Relaxed structures from a DFT study of As on Mg's site in MgAl2O4 (Fd-3m)

They can include metastable forms and reference structures, such as a clean host or a free molecule. Learned potentials proposed many of the starting structures, and made any amorphous part.

A periodic cell (Al24AsMg11O48, charge -1), relaxed in HSE06:
84
Lattice="-8.0847 -4.0424 4.0424 -4.0424 4.0424 8.0847 -4.0424 8.0847 -4.0424" pbc="T T T"
Al -4.063 6.017 -2.003
O -5.989 6.144 -1.89
O -9.891 3.839 -0.243
O -4.17 6.144 -0.077
O -5.986 7.954 -0.076
Al -2.005 2.035 -0.016
Al -8.031 4.014 -0.019
Al -6.072 6.06 0.005
O -3.932 1.9 0.119
O -6.147 4.151 0.099
O -7.983 5.937 0.122
Mg -7.054 1.021 1.012
Mg -7.086 9.109 0.998
As -10.801 4.727 1.321
O -3.959 0.094 1.927
O -10.238 1.833 1.885
O -2.151 1.901 1.918
O -7.886 4.152 1.903
O -6.155 5.963 1.911
Al -2.068 -0.012 2.035
Al -4.04 2.018 2.024
Al -6.036 4.046 2.018
Al -8.047 6.077 2.036
O -8.218 -0.072 2.058
O -5.935 2.139 2.12
O -4.143 3.934 2.131
O -8.179 8.008 2.133
O -12.367 3.84 2.23
O -9.921 6.31 2.201
Mg -9.212 3.136 2.911
Mg -5.045 7.067 3.048
Mg -5.1 -1.036 3.066
O -8.307 -1.779 3.817
O -10.065 -0.072 3.904
O -4.16 2.138 3.926
O -5.938 3.941 3.924
O -8.18 6.183 3.942
O -9.989 8.008 3.944
Al -8.122 0.018 4.001
Al -6.089 2.044 4.023
Al -4.034 4.039 4.038
Al -8.092 8.1 4.029
O -6.187 0.155 4.14
O -8.009 1.955 4.114
Al -12.141 4.013 4.091
O -12 5.936 4.14
Al -10.086 6.077 4.075
O -6.193 8.183 4.117
O -10.22 4.153 4.237
O -7.971 10.01 4.152
Mg -7.09 5.027 5.032
Mg -11.124 9.109 5.037
Mg -11.111 1.02 5.069
O -7.983 0.155 5.935
O -6.178 1.955 5.945
O -3.917 4.147 5.928
O -8.005 8.184 5.929
Al -8.1 2.044 6.034
O -12.023 4.152 5.975
O -10.211 5.963 5.966
Al -6.077 8.062 6.045
Al -6.069 0.059 6.054
Al -10.104 4.045 6.087
O -14.012 6.143 6.133
Al -12.118 6.06 6.052
O -6.006 6.175 6.116
O -12.198 7.954 6.136
O -10.003 2.138 6.187
O -8.198 3.941 6.183
Mg -9.056 -1.036 7.024
Mg -5.031 3.077 7.092
Mg -9.074 7.066 7.077
O -8.197 2.137 7.963
O -9.992 3.934 7.98
O -12.2 6.145 7.953
Al -10.098 2.018 8.082
Al -8.085 4.038 8.088
Al -14.126 6.016 8.059
O -10.195 0.094 8.165
O -12.003 1.901 8.191
O -6.195 4.147 8.207
O -10.204 1.901 9.971
Al -10.088 -0.012 10.056
Al -12.138 2.035 10.119

A periodic cell (Al24AsMg11O48, charge +3), relaxed in DD-RSH-CAM:
84
Lattice="-8.0847 -4.0424 4.0424 -4.0424 4.0424 8.0847 -4.0424 8.0847 -4.0424" pbc="T T T"
Al -4.017 5.933 -2.039
O -5.879 6.217 -1.947
O -4.105 6.233 -0.183
O -5.885 8.001 -0.173
Al -2.115 1.989 0.019
O -10.138 4.069 0.043
Al -7.98 4.069 0.01
Al -6.019 6.085 -0.031
O -3.948 1.891 0.125
O -6.136 4.184 0.091
O -7.943 5.965 0.095
Mg -7.088 1.009 1.03
As -11.114 5.053 1.009
Mg -7.073 9.096 0.998
O -3.955 0.11 1.908
O -10.213 1.857 1.91
O -2.136 1.887 1.897
O -7.955 4.184 1.882
O -6.131 5.969 1.869
Al -2.12 0.008 2
Al -4.066 2.024 2.026
Al -6.025 4.046 2.013
O -12.08 4.07 1.986
O -10.141 6.035 1.981
Al -7.975 6.056 1.988
O -5.96 2.151 2.127
O -4.141 3.927 2.109
O -8.247 7.916 2.1
O -8.169 -0.184 2.187
Mg -5.074 -1.002 3.024
Mg -9.096 3.06 3.026
Mg -5.024 7.045 3.028
O -4.156 2.136 3.922
O -5.938 3.957 3.908
O -8.257 6.138 3.865
O -10.023 7.916 3.876
O -9.935 -0.183 3.953
Al -6.057 2.065 4.026
Al -4.039 4.032 4.006
Al -8.099 8.028 4.023
O -8.048 -2.063 4.074
Al -8.07 0.111 4.052
Al -12.112 4.069 4.143
Al -10.135 6.057 4.149
O -6.19 0.134 4.16
O -7.972 1.951 4.15
O -10.24 4.184 4.168
O -12.028 5.965 4.18
O -6.176 8.121 4.162
O -7.965 9.941 4.157
Mg -11.092 1.009 5.034
Mg -11.124 9.096 5.049
Mg -7.072 5.048 5.05
O -7.962 0.134 5.932
O -6.182 1.949 5.941
O -3.912 4.152 5.941
O -7.96 8.121 5.946
Al -6.081 0.113 6.041
O -12.031 4.184 5.987
O -10.253 5.969 5.992
Al -8.097 2.065 6.065
Al -10.109 4.046 6.098
Al -12.153 6.085 6.104
Al -6.04 8.019 6.083
O -9.996 2.151 6.162
O -8.214 3.957 6.185
O -5.888 6.124 6.234
O -14.07 6.217 6.244
O -12.296 8 6.237
Mg -9.099 -1.002 7.048
Mg -5.049 3.036 7.074
Mg -9.094 7.045 7.099
O -8.2 2.136 7.967
O -10.014 3.927 7.982
O -12.305 6.233 8.017
Al -10.096 2.024 8.056
Al -8.117 4.032 8.084
Al -14.161 5.934 8.106
O -10.215 0.11 8.168
O -11.997 1.891 8.174
O -6.181 4.153 8.211
Al -10.122 0.008 10.003
O -10.225 1.887 9.986
Al -12.103 1.989 10.008

A periodic cell (Al24AsMg11O48, charge +2, net moment 1 μB), relaxed in DD-RSH-CAM:
84
Lattice="-8.0847 -4.0424 4.0424 -4.0424 4.0424 8.0847 -4.0424 8.0847 -4.0424" pbc="T T T"
Al -4.026 5.978 -2.031
O -5.913 6.196 -1.923
O -4.118 6.225 -0.16
O -5.9 7.996 -0.163
O -10.153 3.977 -0.075
Al -2.09 1.984 0.014
Al -8.005 4.068 0.006
Al -6.038 6.084 -0.019
O -3.943 1.898 0.114
O -6.151 4.179 0.099
O -7.963 5.964 0.103
Mg -7.088 1.008 1.024
As -11.097 5.015 1.028
Mg -7.061 9.107 0.992
O -3.951 0.109 1.903
O -10.204 1.885 1.917
O -2.138 1.888 1.894
O -7.974 4.188 1.886
O -6.152 5.968 1.879
Al -10.075 -0.04 2.047
Al -2.096 -0.003 1.995
Al -4.062 2.023 2.017
O -12.202 3.97 1.97
Al -6.045 4.05 2.014
Al -8.019 6.09 2.019
O -5.96 2.148 2.126
O -4.15 3.93 2.11
O -8.179 7.982 2.138
O -8.162 -0.177 2.193
O -9.961 6.248 2.156
Mg -5.072 -1.004 3.023
Mg -9.088 3.06 3.033
Mg -5.038 7.061 3.026
O -4.156 2.137 3.912
O -5.944 3.944 3.909
O -8.193 6.176 3.928
O -9.984 7.981 3.941
O -8.093 -2.105 4.028
O -9.929 -0.177 3.96
Al -6.056 2.047 4.032
Al -4.043 4.034 4.009
Al -8.076 8.059 4.046
Al -8.059 0.088 4.062
Al -12.117 4.067 4.116
O -10.236 4.188 4.147
Al -10.103 6.09 4.102
O -6.18 0.126 4.163
O -7.969 1.938 4.153
O -12.018 5.964 4.157
O -6.15 8.16 4.182
O -7.954 9.957 4.167
Mg -11.097 1.008 5.033
Mg -7.059 5.047 5.062
Mg -11.13 9.106 5.06
O -7.958 0.126 5.941
O -6.177 1.934 5.944
O -3.927 4.141 5.924
O -12.023 4.18 5.97
O -10.243 5.968 5.969
O -7.939 8.16 5.971
Al -6.048 0.08 6.072
Al -8.089 2.047 6.066
Al -10.108 4.051 6.076
Al -12.141 6.084 6.083
O -9.995 2.148 6.161
O -8.212 3.945 6.177
O -5.895 6.139 6.226
O -14.045 6.198 6.21
O -12.285 7.997 6.223
Mg -9.099 -1.004 7.049
Mg -5.045 3.023 7.076
Mg -9.095 7.061 7.083
O -8.21 2.137 7.965
O -10.011 3.93 7.971
O -12.283 6.226 8.004
Al -10.104 2.023 8.059
Al -8.113 4.034 8.078
Al -14.152 5.977 8.097
O -10.218 0.109 8.171
O -12.007 1.898 8.178
O -6.198 4.141 8.194
Al -10.126 -0.002 10.026
O -10.227 1.888 9.983
Al -12.107 1.984 10.032

A periodic cell (Al24AsMg11O48, charge +1), relaxed in DD-RSH-CAM:
84
Lattice="-8.0847 -4.0424 4.0424 -4.0424 4.0424 8.0847 -4.0424 8.0847 -4.0424" pbc="T T T"
Al -4.046 6.014 -2.018
O -5.947 6.176 -1.909
O -9.975 3.907 -0.134
O -4.153 6.178 -0.119
O -5.946 7.969 -0.119
Al -2.066 2.023 -0.009
Al -8.036 4.036 -0.007
Al -6.058 6.063 -0.004
O -3.936 1.902 0.114
O -6.165 4.157 0.111
O -7.972 5.946 0.113
Mg -7.07 1.009 1.008
As -11.113 5.052 1.009
Mg -7.073 9.096 1.005
O -3.937 0.114 1.903
O -10.222 1.907 1.901
O -2.131 1.9 1.899
O -7.972 4.161 1.899
O -6.164 5.948 1.901
Al -2.067 -0.007 2.023
Al -4.048 2.023 2.022
Al -6.054 4.037 2.022
Al -8.036 6.068 2.024
O -8.199 -0.116 2.132
O -5.951 2.135 2.133
O -12.257 3.907 2.147
O -4.153 3.924 2.129
O -8.196 7.97 2.134
O -9.968 6.199 2.154
Mg -5.053 -1.008 3.024
Mg -9.09 3.031 3.033
Mg -5.047 7.068 3.029
O -8.217 -1.89 3.905
O -9.991 -0.116 3.924
O -4.155 2.133 3.925
O -5.946 3.931 3.923
O -8.198 6.175 3.925
O -9.989 7.97 3.926
Al -8.089 0.045 4.034
Al -6.059 2.028 4.035
Al -4.044 4.037 4.031
Al -8.083 8.078 4.039
Al -12.13 4.036 4.086
O -12.009 5.946 4.15
Al -10.099 6.069 4.087
O -6.181 0.111 4.157
O -7.967 1.916 4.155
O -10.223 4.161 4.151
O -6.176 8.184 4.154
O -7.966 9.991 4.157
Mg -7.073 5.047 5.05
Mg -11.118 9.095 5.049
Mg -11.115 1.009 5.053
O -7.965 0.11 5.942
O -6.178 1.917 5.944
O -3.922 4.157 5.948
O -7.968 8.184 5.947
O -12.011 4.157 5.957
O -10.222 5.948 5.958
Al -6.057 0.047 6.066
Al -8.087 2.028 6.063
Al -10.101 4.037 6.068
Al -12.126 6.063 6.065
Al -6.061 8.077 6.062
O -9.989 2.135 6.171
O -8.199 3.93 6.176
O -14.031 6.176 6.176
O -5.947 6.174 6.175
O -12.242 7.969 6.177
Mg -9.098 -1.008 7.07
Mg -5.055 3.03 7.067
Mg -9.093 7.068 7.076
O -8.197 2.133 7.967
O -9.993 3.924 7.97
O -12.242 6.179 7.97
Al -10.101 2.023 8.074
Al -8.091 4.037 8.078
Al -14.141 6.014 8.077
O -10.219 0.114 8.185
O -12.009 1.902 8.186
O -6.174 4.157 8.2
O -10.223 1.9 9.992
Al -10.1 -0.007 10.055
Al -12.131 2.024 10.056

A periodic cell (Al24AsMg11O48, net moment 1 μB), relaxed in DD-RSH-CAM:
84
Lattice="-8.0847 -4.0424 4.0424 -4.0424 4.0424 8.0847 -4.0424 8.0847 -4.0424" pbc="T T T"
Al -4.067 6.01 -2.009
O -5.974 6.158 -1.895
O -9.928 3.869 -0.217
O -4.169 6.164 -0.101
O -5.972 7.957 -0.096
Al -2.012 2.03 -0.013
Al -8.029 4.024 -0.028
Al -6.072 6.062 -0.001
O -3.931 1.903 0.115
O -6.163 4.155 0.108
O -7.982 5.939 0.12
Mg -7.063 1.012 1.005
Mg -7.085 9.107 0.996
As -10.834 4.768 1.289
O -3.952 0.106 1.912
O -10.235 1.892 1.888
O -2.151 1.901 1.908
O -7.948 4.162 1.895
O -6.165 5.952 1.905
Al -2.077 -0.005 2.024
Al -4.046 2.023 2.017
Al -6.055 4.04 2.02
Al -8.033 6.086 2.033
O -8.211 -0.085 2.096
O -5.948 2.141 2.126
O -4.158 3.931 2.13
O -8.182 7.993 2.139
O -12.34 3.869 2.194
O -9.936 6.276 2.186
Mg -5.083 -1.022 3.042
Mg -9.12 3.05 3.002
Mg -5.046 7.067 3.04
O -8.272 -1.83 3.851
O -10.027 -0.085 3.911
O -4.164 2.142 3.918
O -5.95 3.933 3.919
O -8.189 6.187 3.934
O -9.983 7.993 3.94
Al -8.099 0 4.023
Al -6.073 2.03 4.031
Al -4.043 4.043 4.034
Al -8.086 8.095 4.036
O -7.979 1.923 4.144
Al -12.15 4.024 4.093
O -12.002 5.939 4.141
Al -10.09 6.086 4.09
O -6.184 8.191 4.139
O -6.179 0.136 4.154
O -10.227 4.162 4.174
O -7.965 10.005 4.158
Mg -7.077 5.043 5.045
Mg -11.126 9.107 5.037
Mg -11.117 1.012 5.059
O -7.969 0.136 5.944
O -6.175 1.935 5.948
O -3.92 4.152 5.929
O -7.983 8.191 5.938
Al -8.091 2.03 6.049
O -12.015 4.155 5.96
O -10.217 5.953 5.958
Al -6.062 0.058 6.06
Al -10.102 4.04 6.068
Al -12.123 6.062 6.051
O -14.018 6.158 6.148
O -5.98 6.186 6.143
Al -6.065 8.079 6.058
O -9.997 2.141 6.174
O -8.204 3.933 6.173
O -12.218 7.957 6.15
Mg -9.081 -1.022 7.04
Mg -5.043 3.062 7.08
Mg -9.082 7.068 7.077
O -8.204 2.142 7.959
O -9.992 3.931 7.964
O -12.224 6.164 7.953
Al -10.106 2.023 8.077
Al -8.089 4.043 8.08
Al -14.131 6.011 8.055
O -10.21 0.106 8.17
O -12.008 1.903 8.192
O -6.193 4.152 8.202
Al -10.098 -0.005 10.046
O -10.215 1.901 9.972
Al -12.135 2.03 10.11

A periodic cell (Al24AsMg11O48, charge -1), relaxed in DD-RSH-CAM:
84
Lattice="-8.0847 -4.0424 4.0424 -4.0424 4.0424 8.0847 -4.0424 8.0847 -4.0424" pbc="T T T"
Al -4.065 6.015 -2.004
O -5.986 6.148 -1.887
O -9.885 3.832 -0.242
O -4.174 6.148 -0.08
O -5.983 7.951 -0.079
Al -2.015 2.041 -0.021
Al -8.029 4.013 -0.021
Al -6.071 6.06 0.005
O -3.935 1.9 0.12
O -6.151 4.154 0.103
O -7.978 5.933 0.127
Mg -7.054 1.02 1.009
Mg -7.084 9.107 1
As -10.782 4.711 1.34
O -3.951 0.099 1.922
O -10.243 1.835 1.879
O -2.155 1.9 1.913
O -7.882 4.156 1.899
O -6.158 5.958 1.909
Al -2.063 -0.01 2.033
Al -4.04 2.017 2.023
Al -6.039 4.043 2.02
Al -8.042 6.079 2.039
O -8.225 -0.069 2.058
O -5.932 2.139 2.126
O -4.148 3.93 2.136
O -8.18 8.005 2.138
O -12.365 3.833 2.237
O -9.911 6.305 2.212
Mg -9.21 3.135 2.912
Mg -5.048 7.07 3.046
Mg -5.095 -1.036 3.063
O -8.332 -1.759 3.791
O -10.065 -0.068 3.897
O -4.161 2.141 3.922
O -5.936 3.933 3.923
O -8.181 6.186 3.941
O -9.984 8.005 3.943
Al -8.124 0.023 3.999
Al -6.086 2.037 4.027
Al -4.035 4.04 4.04
Al -8.092 8.101 4.03
O -6.188 0.151 4.144
O -8 1.949 4.122
Al -12.143 4.013 4.093
O -11.996 5.933 4.144
Al -10.084 6.079 4.08
O -6.197 8.189 4.118
O -10.223 4.156 4.24
O -7.969 10.008 4.154
Mg -7.088 5.028 5.034
Mg -11.123 9.107 5.038
Mg -11.114 1.02 5.068
O -7.979 0.151 5.934
O -6.179 1.943 5.944
O -3.916 4.153 5.926
O -8.004 8.189 5.925
Al -8.096 2.037 6.036
O -12.02 4.154 5.971
O -10.214 5.959 5.965
Al -6.08 8.072 6.042
Al -6.068 0.051 6.055
Al -10.103 4.043 6.083
O -14.009 6.148 6.136
Al -12.117 6.06 6.051
O -6.009 6.188 6.113
O -12.201 7.951 6.139
O -9.997 2.139 6.191
O -8.2 3.932 6.186
Mg -9.059 -1.036 7.028
Mg -5.032 3.076 7.09
Mg -9.077 7.07 7.075
O -12.202 6.148 7.948
O -8.201 2.141 7.962
O -9.986 3.93 7.974
Al -10.099 2.017 8.083
Al -8.082 4.04 8.088
Al -14.126 6.015 8.057
O -10.2 0.098 8.172
O -12.002 1.899 8.187
O -6.196 4.153 8.206
O -10.21 1.9 9.968
Al -10.09 -0.01 10.059
Al -12.143 2.041 10.108

A periodic cell (Al24AsMg11O48, atomic moments summing to 0.6 μB), relaxed in r2SCAN:
84
Lattice="-8.0847 -4.0424 4.0424 -4.0424 4.0424 8.0847 -4.0424 8.0847 -4.0424" pbc="T T T"
Al -4.054 6.01 -2.009
O -5.979 6.145 -1.897
O -9.941 3.877 -0.175
O -4.167 6.146 -0.084
O -5.971 7.962 -0.091
Al -2.076 2.034 -0.025
Al -8.1 4.034 -0.001
Al -6.073 6.045 0.007
O -3.954 1.897 0.107
O -6.181 4.14 0.121
O -7.971 5.954 0.124
Mg -7.057 1 0.994
Mg -7.072 9.102 1.007
As -11.387 5.315 1.281
O -3.961 0.089 1.914
O -10.228 1.901 1.916
O -2.165 1.893 1.903
O -7.964 4.157 1.922
O -6.163 5.947 1.921
Al -2.082 -0.034 2.044
Al -4.06 2.009 2.023
Al -6.062 4.03 2.021
Al -8.036 6.069 2.032
O -8.2 -0.095 2.103
O -5.958 2.119 2.13
O -4.153 3.915 2.125
O -8.172 7.995 2.141
O -12.308 3.82 2.203
O -9.891 6.236 2.194
Mg -9.111 3.044 3.007
Mg -5.059 7.08 3.039
Mg -5.077 -1.041 3.051
O -8.255 -1.849 3.819
O -10.013 -0.099 3.927
O -4.153 2.119 3.926
O -5.939 3.925 3.928
O -9.99 7.986 3.946
Al -8.101 0.056 4.012
Al -6.057 2.03 4.038
Al -4.026 4.027 4.031
O -8.172 6.18 3.953
Al -8.073 8.088 4.044
O -7.97 1.936 4.138
Al -12.144 4.013 4.101
O -10.218 4.153 4.148
Al -10.082 6.076 4.099
O -6.181 0.112 4.16
O -12.004 5.936 4.176
O -6.175 8.203 4.153
O -7.982 9.987 4.165
Mg -7.066 5.032 5.045
Mg -11.125 9.091 5.047
Mg -11.118 1.004 5.071
O -7.961 0.14 5.94
O -3.931 4.148 5.932
O -6.159 1.938 5.951
O -12.009 4.136 5.971
O -10.203 5.94 5.971
O -7.979 8.181 5.958
Al -6.035 0.058 6.08
Al -8.079 2.035 6.058
Al -10.102 4.034 6.066
Al -12.125 6.058 6.078
O -5.969 6.177 6.148
Al -14.137 8.071 6.06
Al -6.064 8.086 6.051
O -9.985 2.13 6.166
O -8.194 3.934 6.172
O -14.025 6.15 6.155
O -12.212 7.959 6.154
Mg -9.058 -1.049 7.04
Mg -5.027 3.051 7.09
Mg -9.108 7.076 7.084
O -8.188 2.129 7.963
O -9.989 3.911 7.966
O -12.216 6.15 7.972
Al -10.094 1.998 8.073
Al -8.092 4.029 8.083
Al -14.147 6.078 8.081
O -10.198 0.089 8.172
O -12.009 1.901 8.166
O -6.176 4.156 8.205
O -10.212 1.907 9.972
Al -12.125 2.019 10.045
